Relaxed structures: IrPt2NiSi4

Biaxial strain was applied to IrPt2NiSi4 in the (001) plane. Positive strain is tensile. Indices refer to the conventional cell of the ordered crystal (Pm). The atoms and the rest of the lattice relaxed, so that the only stress is the imposed one.

IrPt2NiSi4 (Pm), relaxed in PBEsol (VASP):
{"group": "Pm", "cell": {"a": 5.382, "b": 3.506, "c": 5.927, "beta": 90.05}, "sites": [["Ir", "1b", 0.9977, 0.5, 0.1927], ["Ni", "1a", 0.502, 0, 0.7], ["Pt", "1a", 0.0041, 0, 0.8011], ["Pt", "1b", 0.4945, 0.5, 0.3157], ["Si", "1a", 0.1765, 0, 0.421], ["Si", "1a", 0.6785, 0, 0.076], ["Si", "1b", 0.3279, 0.5, 0.9119], ["Si", "1b", 0.8188, 0.5, 0.5816]]}

IrPt2NiSi4 (Pm), -1.5% biaxial strain in the (001) plane, relaxed in PBEsol (VASP):
{"group": "Pm", "cell": {"a": 5.301, "b": 3.454, "c": 6.01, "beta": 90.05}, "sites": [["Ir", "1b", 0.9969, 0.5, 0.8071], ["Ni", "1a", 0.5039, 0, 0.3004], ["Pt", "1a", 0.0054, 0, 0.1994], ["Pt", "1b", 0.4938, 0.5, 0.685], ["Si", "1a", 0.176, 0, 0.5758], ["Si", "1a", 0.678, 0, 0.927], ["Si", "1b", 0.3296, 0.5, 0.0857], ["Si", "1b", 0.8164, 0.5, 0.4196]]}

IrPt2NiSi4 (Pm), -3% biaxial strain in the (001) plane, relaxed in PBEsol (VASP):
{"group": "Pm", "cell": {"a": 5.22, "b": 3.401, "c": 6.1, "beta": 90.14}, "sites": [["Ir", "1b", 0.9965, 0.5, 0.807], ["Ni", "1a", 0.5052, 0, 0.3008], ["Pt", "1a", 0.0064, 0, 0.2], ["Pt", "1b", 0.4935, 0.5, 0.6855], ["Si", "1a", 0.1756, 0, 0.5726], ["Si", "1a", 0.6776, 0, 0.93], ["Si", "1b", 0.3313, 0.5, 0.0831], ["Si", "1b", 0.814, 0.5, 0.421]]}

IrPt2NiSi4 (Pm), -4.5% biaxial strain in the (001) plane, relaxed in PBEsol (VASP):
{"group": "Pm", "cell": {"a": 5.139, "b": 3.348, "c": 6.2, "beta": 90.24}, "sites": [["Ir", "1b", 0.9965, 0.5, 0.807], ["Ni", "1a", 0.506, 0, 0.3009], ["Pt", "1a", 0.007, 0, 0.201], ["Pt", "1b", 0.4935, 0.5, 0.6859], ["Si", "1a", 0.1754, 0, 0.5693], ["Si", "1a", 0.6773, 0, 0.933], ["Si", "1b", 0.3329, 0.5, 0.0804], ["Si", "1b", 0.8115, 0.5, 0.4225]]}

IrPt2NiSi4 (Pm), -4.5% biaxial strain in the (001) plane, other dimensions held, relaxed in PBEsol (VASP):
{"group": "Pm", "cell": {"a": 5.139, "b": 3.348, "c": 5.928, "beta": 90.04}, "sites": [["Ir", "1b", 0.9931, 0.5, 0.1911], ["Ni", "1a", 0.5086, 0, 0.6952], ["Pt", "1a", 0.0099, 0, 0.804], ["Pt", "1b", 0.4903, 0.5, 0.3173], ["Si", "1a", 0.1723, 0, 0.4279], ["Si", "1a", 0.6722, 0, 0.0695], ["Si", "1b", 0.3365, 0.5, 0.9143], ["Si", "1b", 0.8171, 0.5, 0.5808]]}
